Relaxed structures: WTiV2O8

In WTiV2O8, one V atom in 4 was replaced by Fe, Nb or Ta. All runs used one cell of 24 atoms, in which the atoms and the lattice relaxed.

WTiV2O8 (Cmmm), spin-polarized, relaxed in r2SCAN:
{"group": "Cmmm", "cell": {"a": 6.495, "b": 6.594, "c": 5.873}, "sites": [["O", "4g", 0.2023, 0, 0], ["O", "4h", 0.2031, 0, 0.5], ["O", "8n", 0, 0.3044, 0.2434], ["Ti", "2c", 0, 0.5, 0.5], ["V", "4k", 0, 0, 0.2619], ["W", "2b", 0, 0.5, 0]]}

WTiV2O8 (Cmmm), spin-polarized, relaxed in PBEsol:
{"group": "Cmmm", "cell": {"a": 6.499, "b": 6.572, "c": 5.777}, "sites": [["O", "4g", 0.2004, 0, 0], ["O", "4h", 0.2014, 0, 0.5], ["O", "8n", 0, 0.2981, 0.2447], ["Ti", "2c", 0, 0.5, 0.5], ["V", "4k", 0, 0, 0.2618], ["W", "2b", 0, 0.5, 0]]}

WTiV2O8 (Cmmm), spin-polarized, relaxed in r2SCAN+rVV10:
{"group": "Cmmm", "cell": {"a": 6.48, "b": 6.572, "c": 5.862}, "sites": [["O", "4g", 0.2019, 0, 0], ["O", "4h", 0.2032, 0, 0.5], ["O", "8n", 0, 0.3036, 0.2436], ["Ti", "2c", 0, 0.5, 0.5], ["V", "4k", 0, 0, 0.2618], ["W", "2b", 0, 0.5, 0]]}

Fe substituting for V in WTiV2O8 (Cmmm), 1 in 4, spin-polarized, relaxed in PBEsol (doubtful):
24
Lattice="-6.4969 0 0 0 -6.5638 0 3.2485 3.2819 5.8019" pbc="T T T"
O -4.548 -3.282 0.022
O -1.948 -3.282 0.022
O -3.248 -5.238 1.407
O 0 -4.569 1.439
O 0 -1.995 1.439
O -3.248 -1.326 1.407
V -3.248 -3.282 1.506
Fe 0 0 1.551
Ti -3.248 0 2.843
O -4.54 -3.282 2.903
O -1.957 -3.282 2.903
Ti 0 -3.282 2.875
O -1.355 0 3.004
O 1.355 0 3.004
V 0 0 4.235
V -3.248 -3.282 4.293
O 0 -1.942 4.372
O -3.248 -1.323 4.414
O -3.248 1.323 4.414
O 0 1.942 4.372
O -1.921 -3.282 5.719
O 1.921 -3.282 5.719
W 0 -3.282 5.776
W -3.248 0 5.786

Fe substituting for V in WTiV2O8 (Cmmm), 1 in 4, spin-polarized, relaxed in r2SCAN+rVV10:
24
Lattice="-6.4398 0 0 0 -6.5984 0 3.2199 3.2992 5.9327" pbc="T T T"
O -4.517 -3.299 0.011
O -1.922 -3.299 0.011
O 0 -4.559 1.448
O 0 -2.04 1.448
O -3.22 -5.321 1.454
V -3.22 -3.299 1.53
O -3.22 -1.278 1.454
Fe 0 0 1.519
Ti 0 -3.299 2.867
Ti -3.22 0 2.884
O -4.523 -3.299 3.011
O -1.917 -3.299 3.011
O -1.307 0 3.029
O 1.307 0 3.029
V -3.22 -3.299 4.379
V 0 0 4.427
O 0 -2.009 4.513
O -3.22 -1.296 4.52
O -3.22 1.296 4.52
O 0 2.009 4.513
O -1.916 -3.299 5.913
W 0 -3.299 5.858
O 1.916 -3.299 5.913
W -3.22 0 5.862

Fe substituting for V in WTiV2O8 (Cmmm), 1 in 4, spin-polarized, relaxed in HSE06:
24
Lattice="-6.4037 0 0 0 -6.6616 0 3.2019 3.3308 5.989" pbc="T T T"
O -4.505 -3.331 0.02
O -1.899 -3.331 0.02
O -5.099 0 0.026
O -1.305 0 0.026
O -3.202 -5.391 1.47
O 0 -4.585 1.453
V -3.202 -3.331 1.549
O 0 -2.077 1.453
O -3.202 -1.271 1.47
Fe 0 0 1.563
Ti 0 -3.331 2.827
Ti -3.202 0 2.842
O -4.51 -3.331 3.05
O -1.894 -3.331 3.05
O -1.302 0 3.038
O 1.302 0 3.038
V -3.202 -3.331 4.459
V 0 0 4.489
O 0 -2.043 4.582
O -3.202 -1.285 4.57
O -3.202 1.285 4.57
O 0 2.043 4.582
W 0 -3.331 5.867
W -3.202 0 5.866

Nb substituting for V in WTiV2O8 (Cmmm), 1 in 4, spin-polarized, relaxed in r2SCAN:
24
Lattice="-6.5605 0 0 0 -6.648 0 3.2802 3.324 5.933" pbc="T T T"
O -4.648 -3.324 0.027
O -1.913 -3.324 0.027
W -3.28 0 0.049
O -3.28 -5.348 1.406
O -3.28 -1.3 1.406
O 0 -4.641 1.465
O 0 -2.007 1.465
Nb 0 0 1.549
V -3.28 -3.324 1.558
O -4.63 -3.324 2.931
O -1.931 -3.324 2.931
O -1.332 0 2.938
O 1.332 0 2.938
Ti 0 -3.324 3.004
Ti -3.28 0 3.061
V -3.28 -3.324 4.332
O -3.28 -1.33 4.429
O -3.28 1.33 4.429
O 0 -2.047 4.504
V 0 0 4.509
O 0 2.047 4.504
O -1.961 -3.324 5.922
O 1.961 -3.324 5.922
W -3.28 0 5.888

Nb substituting for V in WTiV2O8 (Cmmm), 1 in 4, spin-polarized, relaxed in PBEsol:
24
Lattice="-6.5677 0 0 0 -6.625 0 3.2839 3.3125 5.8078" pbc="T T T"
O -4.623 -3.312 0.027
O -1.944 -3.312 0.027
W -3.284 0 0.041
O -3.284 -5.256 1.404
O 0 -4.628 1.407
O 0 -1.997 1.407
O -3.284 -1.369 1.404
V -3.284 -3.312 1.522
Nb 0 0 1.529
O -4.611 -3.312 2.878
O -1.956 -3.312 2.878
Ti -3.284 0 2.862
O -1.34 0 2.933
O 1.34 0 2.933
Ti 0 -3.312 2.991
V -3.284 -3.312 4.229
O 0 -1.974 4.359
O -3.284 -1.369 4.398
V 0 0 4.425
O -3.284 1.369 4.398
O 0 1.974 4.359
W -3.284 0 5.721
O -1.949 -3.312 5.781
O 1.949 -3.312 5.781

Nb substituting for V in WTiV2O8 (Cmmm), 1 in 4, spin-polarized, relaxed in r2SCAN+rVV10:
24
Lattice="-6.5453 0 0 0 -6.625 0 3.2726 3.3125 5.9217" pbc="T T T"
O -4.633 -3.312 0.031
O -1.912 -3.312 0.031
W -3.273 0 0.045
O -3.273 -5.326 1.408
O -3.273 -1.299 1.408
O 0 -4.625 1.462
O 0 -2 1.462
Nb 0 0 1.546
V -3.273 -3.312 1.556
O -4.62 -3.312 2.927
O -1.925 -3.312 2.927
O -1.33 0 2.938
O 1.33 0 2.938
Ti 0 -3.312 2.997
Ti -3.273 0 3.046
V -3.273 -3.312 4.323
O -3.273 -1.329 4.422
O -3.273 1.329 4.422
O 0 -2.034 4.494
V 0 0 4.499
O 0 2.034 4.494
O -1.958 -3.312 5.907
O 1.958 -3.312 5.907
W -3.273 0 5.871

Nb substituting for V in WTiV2O8 (Cmmm), 1 in 4, spin-polarized, relaxed in HSE06:
24
Lattice="-6.5225 0 0 0 -6.6522 0 3.2612 3.3261 5.9793" pbc="T T T"
O -5.222 0 0.011
W -3.261 0 0.024
O -1.301 0 0.011
O -4.65 -3.326 0.064
O -1.873 -3.326 0.064
O -3.261 -5.388 1.406
O -3.261 -1.264 1.406
O 0 -4.646 1.515
V -3.261 -3.326 1.531
O 0 -2.006 1.515
Nb 0 0 1.577
O -1.345 0 2.912
O 1.345 0 2.912
O -4.597 -3.326 2.956
O -1.925 -3.326 2.956
Ti 0 -3.326 3.019
Ti -3.261 0 3.066
V -3.261 -3.326 4.401
O -3.261 -1.302 4.432
O -3.261 1.302 4.432
V 0 0 4.514
O 0 -2.082 4.558
O 0 2.082 4.558
W -3.261 0 5.953

Ta substituting for V in WTiV2O8 (Cmmm), 1 in 4, spin-polarized, relaxed in r2SCAN:
24
Lattice="-6.561 0 0 0 -6.644 0 3.2805 3.322 5.918" pbc="T T T"
O -4.652 -3.322 0.041
O -1.909 -3.322 0.041
W -3.28 0 0.057
O -3.28 -5.329 1.399
O -3.28 -1.315 1.399
O 0 -4.649 1.457
V -3.28 -3.322 1.547
O 0 -1.995 1.457
Ta 0 0 1.523
O -4.631 -3.322 2.921
O -1.93 -3.322 2.921
O -1.329 0 2.935
O 1.329 0 2.935
Ti 0 -3.322 2.985
Ti -3.28 0 3.049
V -3.28 -3.322 4.281
O 0 -2.042 4.486
O -3.28 -1.365 4.472
V 0 0 4.503
O -3.28 1.365 4.472
O 0 2.042 4.486
W -3.28 0 5.82
O -1.961 -3.322 5.915
O 1.961 -3.322 5.915

Ta substituting for V in WTiV2O8 (Cmmm), 1 in 4, spin-polarized, relaxed in PBEsol:
24
Lattice="-6.5702 0 0 0 -6.6238 0 3.2851 3.3119 5.8163" pbc="T T T"
O -4.635 -3.312 0.027
O -1.935 -3.312 0.027
W -3.285 0 0.047
O -3.285 -5.256 1.403
O 0 -4.633 1.414
O 0 -1.991 1.414
O -3.285 -1.368 1.403
V -3.285 -3.312 1.514
Ta 0 0 1.514
O -4.614 -3.312 2.878
O -1.957 -3.312 2.878
Ti -3.285 0 2.885
O -1.327 0 2.927
O 1.327 0 2.927
Ti 0 -3.312 2.996
V -3.285 -3.312 4.22
O 0 -1.978 4.374
O -3.285 -1.378 4.4
O -3.285 1.378 4.4
O 0 1.978 4.374
V 0 0 4.458
W -3.285 0 5.717
O -1.956 -3.312 5.798
O 1.956 -3.312 5.798

Ta substituting for V in WTiV2O8 (Cmmm), 1 in 4, spin-polarized, relaxed in r2SCAN+rVV10:
24
Lattice="-6.5467 0 0 0 -6.6248 0 3.2733 3.3124 5.905" pbc="T T T"
O -4.64 -3.312 0.043
O -1.907 -3.312 0.043
W -3.273 0 0.055
O -3.273 -5.31 1.4
O -3.273 -1.315 1.4
O 0 -4.635 1.453
V -3.273 -3.312 1.544
O 0 -1.989 1.453
Ta 0 0 1.52
O -4.622 -3.312 2.916
O -1.925 -3.312 2.916
O -1.327 0 2.933
O 1.327 0 2.933
Ti 0 -3.312 2.979
Ti -3.273 0 3.035
V -3.273 -3.312 4.272
O 0 -2.03 4.475
O -3.273 -1.365 4.462
V 0 0 4.493
O -3.273 1.365 4.462
O 0 2.03 4.475
W -3.273 0 5.805
O -1.958 -3.312 5.898
O 1.958 -3.312 5.898

Ta substituting for V in WTiV2O8 (Cmmm), 1 in 4, spin-polarized, relaxed in HSE06:
24
Lattice="-6.5244 0 0 0 -6.6878 0 3.2622 3.3439 5.921" pbc="T T T"
O -4.632 -3.344 0.011
O -1.893 -3.344 0.011
O -5.209 0 0.017
O -1.315 0 0.017
W -3.262 0 0.077
O -3.262 -5.396 1.378
O -3.262 -1.292 1.378
O 0 -4.697 1.475
V -3.262 -3.344 1.526
O 0 -1.991 1.475
Ta 0 0 1.533
O -4.608 -3.344 2.904
O -1.916 -3.344 2.904
Ti 0 -3.344 2.936
O -1.306 0 2.957
O 1.306 0 2.957
Ti -3.262 0 3.178
V -3.262 -3.344 4.347
O -3.262 -1.411 4.42
O -3.262 1.411 4.42
O 0 -2.07 4.5
V 0 0 4.49
O 0 2.07 4.5
W -3.262 0 5.8
